Crystal record: Ga2Al3BSb5As (Cm)

This crystal was modelled from Ga2Al3BAs6 (Cm; itself made from AlAs by substitution) by replacing 83.3% of the As by Sb in an ordered pattern.

r2SCAN: meta-GGA DFT (VASP), gave the structure
HSE06: hybrid DFT (VASP), at the r2SCAN geometry
PBEsol: plane-wave DFT (GPAW), relaxed for itself

Computing times, on virtual CPUs of a shared Intel Xeon server
Method | k-points | One run
r2SCAN (VASP) | 6×4×6 | not given
r2SCAN (GPAW) | 6×4×6 | 16 min on 8 CPUs
PBEsol (GPAW) | 6×4×6 | 4.4 min on 8 CPUs
B3LYP (VASP) | 3×2×3 | not given
HSE06 (VASP) | 3×2×3 | not given
One run is the wall time to compute the 12-atom cell from scratch, at fixed geometry with those k-points, plus any analysis of its bands, orbitals and charges, which differs between methods.

Spin-orbit coupling is left out of the properties listed below, though the crystal holds Sb.

Property | r2SCAN | HSE06 | PBEsol
Band gap (eV) | 0.30 | 0.72 | 0.10
Formation energy (eV/atom) | −0.103 | n/a | 0.002
Volume per atom (Å³) | 26.21 | n/a | 25.84
Harmonic-mean electron mass (m_e) | 0.187 | n/a | n/a
Harmonic-mean hole mass (m_e) | 0.14 | n/a | n/a

In r2SCAN the gap is direct; the valence edge is mainly Sb p. The hybrid B3LYP in the program VASP disagrees on the band gap, giving 1.18 eV.

At 0 K, the machine-learned potential MACE-MPA-0 finds no imaginary vibration in a supercell of 24 atoms. Its r2SCAN energy of mixing from Ga2Al3BAs6 and Ga2Al3BSb6 in the Cm structure is +14 meV/atom.

Monoclinic, Cm (No. 8), with a = 21.736 Å, b = 4.191 Å, c = 7.314 Å, β = 109.3°
B 2a (0.0078, 0, 0.010)
Al 2a (0.3351, 0, 0.675), 2a (0.6593, 0, 0.306), 2a (0.4997, 0, 0.501)
Ga 2a (0.8379, 0, 0.161), 2a (0.1598, 0, 0.849)
Sb 2a (0.4676, 0, 0.829), 2a (0.7916, 0, 0.449), 2a (0.9653, 0, 0.267), 2a (0.2874, 0, 0.960), 2a (0.6264, 0, 0.626)
As 2a (0.1120, 0, 0.115)

B has 1 As at 2.14 and 3 Sb at 2.35 to 2.48 Å.